Trigonal KLi2InF6 from first principles

KLi2InF6 was modelled from NaLi2InF6 (R3) by replacing Na by K.

Method
Structure relaxed by r2SCAN in the program VASP. Also run on that structure: G0W0@r2SCAN (VASP). Relaxed separately: PBEsol (VASP) and the machine-learned potential SevenNet-0.

Computing times, on virtual CPUs of a shared AMD EPYC server
Method | k-points | One run
r2SCAN (VASP) | 8×8×8 | 5.9 min on 12 CPUs
PBEsol (VASP) | 8×8×8 | 3.5 min on 6 CPUs
HSE06 (VASP) | 3×3×3 | 7.9 min on 12 CPUs
G0W0@r2SCAN (VASP) | 3×3×3 | 16 min on 16 CPUs
evGW0@r2SCAN (VASP) | 3×3×3 | 19 min on 16 CPUs
G0W0+BSE (VASP) | 4×4×4 | 8.7 min on 16 CPUs
SevenNet-0 | n/a | under 1 s on 1 CPU
One run is the wall time to compute the 10-atom cell from scratch, at fixed geometry with those k-points, plus any analysis of its bands, orbitals and charges, which differs between methods. Semilocal runs correct the energies, forces and stresses of HSE06 (VASP) for a coarse k-mesh, and a single run's time leaves them out. The time of a method with +BSE in its name includes its semilocal bands and screening, but not the run whose gap it borrows.

An atom moved by 2.1 Å as the cell relaxed, so its bonds may not be those that it was built with. The cell's proportions changed by 27% as it relaxed. The G0W0@r2SCAN gap is rough, as its basis and k-mesh aren't fully converged.

Properties
Band gap (eV): r2SCAN gives 6.45, G0W0@r2SCAN gives 9.88, PBEsol gives 5.58
Formation energy (eV/atom): r2SCAN gives −3.026, PBEsol gives −2.778, SevenNet-0 gives −2.755
Volume per atom (Å³): r2SCAN gives 14.84, PBEsol gives 14.95, SevenNet-0 gives 15.61
Bulk modulus (GPa): SevenNet-0 gives 33
Harmonic-mean electron mass (m_e): r2SCAN gives 0.732

In r2SCAN the gap is indirect; the valence edge is mainly F p; the conduction edge is mainly In s and F p. The self-consistent evGW0@r2SCAN in the program VASP gives a band gap of 10.33 eV. Excitons were added by the Bethe-Salpeter equation (G0W0+BSE, in VASP), on r2SCAN bands moved rigidly to the gap of G0W0@r2SCAN. In tests, such excitons' binding energies lay 10 to 90% above those of published calculations. The ions are held still. In a polar crystal their screening weakens the real binding, at times severalfold if it is well under 1 eV. The equation's k-mesh and limited bands can put its refractive index 5% off, or 10% near the absorption edge. Too narrow a borrowed gap puts the excitons too low by as much, and an index too high. In G0W0+BSE, the lowest direct exciton's binding energy is 2.74 eV, the lowest bright exciton's energy is 7.40 eV and the mean refractive index at 589 nm is 1.38. The binding energy counts from the smallest direct gap, and that exciton is dark or weak.

Stability
At 0 K, SevenNet-0 finds no imaginary vibration in a supercell of 80 atoms.

Structure
{"space_group": "R-3 (No. 148, hexagonal axes)", "abc_angstrom": [5.287, 5.287, 18.391], "angles": [90, 90, 120], "sites": [["Li", "6c", 0, 0, 0.1774], ["F", "18f", 0.3293, 0.0044, 0.109], ["K", "3a", 0, 0, 0], ["In", "3b", 0, 0, 0.5]]}

In has 6 F at 2.09 Å.